Relaxed structures: WS2

One point defect at a time was put into WS2: W vacancy; S-on-W antisite; S interstitial. The perfect cell has 24 atoms. Its lattice was held, and the atoms relaxed.

A neutral S-on-W antisite in WS2 (P63/mmc), 24-atom cell, relaxed in rev-vdW-DF2 (VASP):
{"group": "Amm2", "cell": {"a": 12.399, "b": 6.34, "c": 10.981}, "sites": [["S", "2a", 0, 0, 0.6028], ["S", "4c", 0.1259, 0, 0.838], ["S", "4c", 0.1265, 0, 0.3383], ["S", "4c", 0.3728, 0, 0.1712], ["S", "4c", 0.3728, 0, 0.6714], ["S", "8f", 0.1279, 0.2409, 0.0881], ["S", "8f", 0.3726, 0.2499, 0.9214], ["W", "2a", 0, 0, 0.1728], ["W", "2b", 0.5, 0, 0.3381], ["W", "2b", 0.5, 0, 0.8381], ["W", "4d", 0, 0.2394, 0.9201], ["W", "4e", 0.5, 0.2498, 0.5879]]}

A neutral S interstitial in WS2 (P63/mmc), 24-atom cell, relaxed in rev-vdW-DF2 (VASP):
25
Lattice="6.3398 0 0 -3.1699 5.4904 0 0 0 12.3992" pbc="T T T"
S 5.505 0.438 1.813
S 2.348 0.46 1.785
S 0.776 3.228 1.813
S 3.897 3.226 1.931
W 0.758 1.378 3.364
W 3.926 1.357 3.397
W -0.81 4.135 3.397
W 2.321 4.136 3.432
S 2.333 0.469 4.944
S 5.522 0.483 4.954
S 0.745 3.191 4.954
S 3.937 3.203 4.954
S -0.815 2.287 7.496
S 2.355 2.304 7.482
S -2.415 5.022 7.482
S 0.79 5.02 7.478
W 0.8 1.354 9.03
W 3.909 1.35 9.024
W -0.812 4.153 9.024
W 2.358 4.115 9.075
S -0.817 2.287 10.476
S 2.357 2.269 10.638
S -2.384 5.038 10.638
S 0.764 5.035 10.645
S -1.482 2.671 12.346
